Relaxed structures: Pt3Ga

In Pt3Ga, every Ga atom was replaced by Al, Cd, In or Sn. Each began in the structure of Pt3Ga, and the atoms and the lattice relaxed within its symmetry.

Pt3Al (Pm-3m), unstable to distortion according to a learned potential, relaxed in PBE (VASP):
{"group": "Pm-3m", "cell": {"a": 3.917}, "sites": [["Al", "1a", 0, 0, 0], ["Pt", "3c", 0, 0.5, 0.5]]}

Pt3Al (Pm-3m), held on the lattice of Pt3Ga, relaxed in PBE (VASP):
{"group": "Pm-3m", "cell": {"a": 3.941}, "sites": [["Al", "1a", 0, 0, 0], ["Pt", "3c", 0, 0.5, 0.5]]}
